Relaxed structures: Ba2RhPdSn4

Hydrostatic pressure was applied to Ba2RhPdSn4. The atoms and the lattice relaxed at each pressure.

Ba2RhPdSn4 (Amm2), relaxed in PBEsol (VASP):
{"group": "Amm2", "cell": {"a": 7.668, "b": 4.388, "c": 12.451}, "sites": [["Ba", "2a", 0, 0, 0.002], ["Ba", "2b", 0.5, 0, 0.1086], ["Pd", "2b", 0.5, 0, 0.8367], ["Rh", "2a", 0, 0, 0.2719], ["Sn", "4c", 0.195, 0, 0.719], ["Sn", "4c", 0.2987, 0, 0.3908]]}

Ba2RhPdSn4 (Amm2), relaxed in BEEF-vdW (VASP):
{"group": "Amm2", "cell": {"a": 7.927, "b": 4.485, "c": 12.662}, "sites": [["Ba", "2a", 0, 0, 0.0008], ["Ba", "2b", 0.5, 0, 0.11], ["Pd", "2b", 0.5, 0, 0.8358], ["Rh", "2a", 0, 0, 0.273], ["Sn", "4c", 0.1934, 0, 0.7187], ["Sn", "4c", 0.2989, 0, 0.3908]]}

Ba2RhPdSn4 (Amm2), at 1.5 GPa, relaxed in r2SCAN (VASP):
{"group": "Amm2", "cell": {"a": 7.701, "b": 4.39, "c": 12.59}, "sites": [["Ba", "2a", 0, 0, 0.0034], ["Ba", "2b", 0.5, 0, 0.1072], ["Pd", "2b", 0.5, 0, 0.8359], ["Rh", "2a", 0, 0, 0.2727], ["Sn", "4c", 0.1943, 0, 0.7206], ["Sn", "4c", 0.2992, 0, 0.3891]]}

Ba2RhPdSn4 (Amm2), at 1.5 GPa, relaxed in PBEsol (VASP):
{"group": "Amm2", "cell": {"a": 7.61, "b": 4.374, "c": 12.271}, "sites": [["Ba", "2a", 0, 0, 0.0018], ["Ba", "2b", 0.5, 0, 0.1087], ["Pd", "2b", 0.5, 0, 0.8373], ["Rh", "2a", 0, 0, 0.2711], ["Sn", "4c", 0.1956, 0, 0.7175], ["Sn", "4c", 0.2986, 0, 0.3924]]}

Ba2RhPdSn4 (Amm2), at 1.5 GPa, relaxed in BEEF-vdW (VASP):
{"group": "Amm2", "cell": {"a": 7.852, "b": 4.462, "c": 12.468}, "sites": [["Ba", "2a", 0, 0, 0.0009], ["Ba", "2b", 0.5, 0, 0.1098], ["Pd", "2b", 0.5, 0, 0.8363], ["Rh", "2a", 0, 0, 0.2723], ["Sn", "4c", 0.1941, 0, 0.7171], ["Sn", "4c", 0.2987, 0, 0.3925]]}

Ba2RhPdSn4 (Amm2), at 3 GPa, relaxed in r2SCAN (VASP):
{"group": "Amm2", "cell": {"a": 7.648, "b": 4.375, "c": 12.43}, "sites": [["Ba", "2a", 0, 0, 0.0033], ["Ba", "2b", 0.5, 0, 0.1072], ["Pd", "2b", 0.5, 0, 0.8363], ["Rh", "2a", 0, 0, 0.2721], ["Sn", "4c", 0.1948, 0, 0.7193], ["Sn", "4c", 0.2991, 0, 0.3905]]}

Ba2RhPdSn4 (Amm2), at 3 GPa, relaxed in PBEsol (VASP):
{"group": "Amm2", "cell": {"a": 7.554, "b": 4.363, "c": 12.111}, "sites": [["Ba", "2a", 0, 0, 0.0014], ["Ba", "2b", 0.5, 0, 0.1091], ["Pd", "2b", 0.5, 0, 0.8379], ["Rh", "2a", 0, 0, 0.2704], ["Sn", "4c", 0.196, 0, 0.7161], ["Sn", "4c", 0.2984, 0, 0.3938]]}

Ba2RhPdSn4 (Amm2), at 3 GPa, relaxed in BEEF-vdW (VASP):
{"group": "Amm2", "cell": {"a": 7.786, "b": 4.443, "c": 12.297}, "sites": [["Ba", "2a", 0, 0, 0.0007], ["Ba", "2b", 0.5, 0, 0.1099], ["Pd", "2b", 0.5, 0, 0.8368], ["Rh", "2a", 0, 0, 0.2716], ["Sn", "4c", 0.1948, 0, 0.7158], ["Sn", "4c", 0.2986, 0, 0.394]]}

Ba2RhPdSn4 (Amm2), at 6 GPa, relaxed in r2SCAN (VASP):
{"group": "Amm2", "cell": {"a": 7.547, "b": 4.353, "c": 12.15}, "sites": [["Ba", "2a", 0, 0, 0.0027], ["Ba", "2b", 0.5, 0, 0.1078], ["Pd", "2b", 0.5, 0, 0.8374], ["Rh", "2a", 0, 0, 0.2708], ["Sn", "4c", 0.1956, 0, 0.717], ["Sn", "4c", 0.2989, 0, 0.3929]]}

Ba2RhPdSn4 (Amm2), at 6 GPa, relaxed in PBEsol (VASP):
{"group": "Amm2", "cell": {"a": 7.447, "b": 4.353, "c": 11.828}, "sites": [["Ba", "2a", 0, 0, 0.0002], ["Ba", "2b", 0.5, 0, 0.1102], ["Pd", "2b", 0.5, 0, 0.8394], ["Rh", "2a", 0, 0, 0.2686], ["Sn", "4c", 0.1969, 0, 0.7135], ["Sn", "4c", 0.2982, 0, 0.3966]]}

Ba2RhPdSn4 (Amm2), at 6 GPa, relaxed in BEEF-vdW (VASP):
{"group": "Amm2", "cell": {"a": 7.659, "b": 4.421, "c": 12.004}, "sites": [["Ba", "2a", 0, 0, 0.9998], ["Ba", "2b", 0.5, 0, 0.1107], ["Pd", "2b", 0.5, 0, 0.8381], ["Rh", "2a", 0, 0, 0.2701], ["Sn", "4c", 0.1957, 0, 0.7132], ["Sn", "4c", 0.2984, 0, 0.3968]]}
